Relaxed structures: MgPt5P

In MgPt5P, one P atom in 4 was replaced by Cl, Se or Sb. All runs used one cell of 28 atoms, in which the atoms and the lattice relaxed.

Cl substituting for P in MgPt5P (P4/mmm), 1 in 4, relaxed in r2SCAN:
{"group": "I4/mmm", "cell": {"a": 7.856, "c": 14.007}, "sites": [["Cl", "2a", 0, 0, 0], ["Mg", "8f", 0.25, 0.25, 0.25], ["P", "2b", 0, 0, 0.5], ["P", "4c", 0, 0.5, 0], ["Pt", "4d", 0, 0.5, 0.25], ["Pt", "4e", 0, 0, 0.2514], ["Pt", "16n", 0, 0.2495, 0.3968], ["Pt", "16n", 0, 0.2546, 0.111]]}

Cl substituting for P in MgPt5P (P4/mmm), 1 in 4, relaxed in PBEsol:
{"group": "I4/mmm", "cell": {"a": 7.827, "c": 13.875}, "sites": [["Cl", "2a", 0, 0, 0], ["Mg", "8f", 0.25, 0.25, 0.25], ["P", "2b", 0, 0, 0.5], ["P", "4c", 0, 0.5, 0], ["Pt", "4d", 0, 0.5, 0.25], ["Pt", "4e", 0, 0, 0.251], ["Pt", "16n", 0, 0.2497, 0.3967], ["Pt", "16n", 0, 0.2538, 0.1095]]}

Se substituting for P in MgPt5P (P4/mmm), 1 in 4, relaxed in r2SCAN:
{"group": "I4/mmm", "cell": {"a": 7.857, "c": 13.99}, "sites": [["Mg", "8f", 0.25, 0.25, 0.25], ["P", "2b", 0, 0, 0.5], ["P", "4c", 0, 0.5, 0], ["Pt", "4d", 0, 0.5, 0.25], ["Pt", "4e", 0, 0, 0.2511], ["Pt", "16n", 0, 0.2494, 0.3966], ["Pt", "16n", 0, 0.2545, 0.1087], ["Se", "2a", 0, 0, 0]]}

Se substituting for P in MgPt5P (P4/mmm), 1 in 4, relaxed in PBEsol:
{"group": "I4/mmm", "cell": {"a": 7.83, "c": 13.889}, "sites": [["Mg", "8f", 0.25, 0.25, 0.25], ["P", "2b", 0, 0, 0.5], ["P", "4c", 0, 0.5, 0], ["Pt", "4d", 0, 0.5, 0.25], ["Pt", "4e", 0, 0, 0.2509], ["Pt", "16n", 0, 0.2494, 0.3966], ["Pt", "16n", 0, 0.2543, 0.1081], ["Se", "2a", 0, 0, 0]]}

Sb substituting for P in MgPt5P (P4/mmm), 1 in 4, relaxed in r2SCAN:
{"group": "I4/mmm", "cell": {"a": 7.883, "c": 14.125}, "sites": [["Mg", "8f", 0.25, 0.25, 0.25], ["P", "2b", 0, 0, 0.5], ["P", "4c", 0, 0.5, 0], ["Pt", "4d", 0, 0.5, 0.25], ["Pt", "4e", 0, 0, 0.2508], ["Pt", "16n", 0, 0.248, 0.3969], ["Pt", "16n", 0, 0.2596, 0.1111], ["Sb", "2a", 0, 0, 0]]}

Sb substituting for P in MgPt5P (P4/mmm), 1 in 4, relaxed in PBEsol:
{"group": "I4/mmm", "cell": {"a": 7.857, "c": 14.023}, "sites": [["Mg", "8f", 0.25, 0.25, 0.25], ["P", "2b", 0, 0, 0.5], ["P", "4c", 0, 0.5, 0], ["Pt", "4d", 0, 0.5, 0.25], ["Pt", "4e", 0, 0, 0.2508], ["Pt", "16n", 0, 0.248, 0.397], ["Pt", "16n", 0, 0.2596, 0.111], ["Sb", "2a", 0, 0, 0]]}
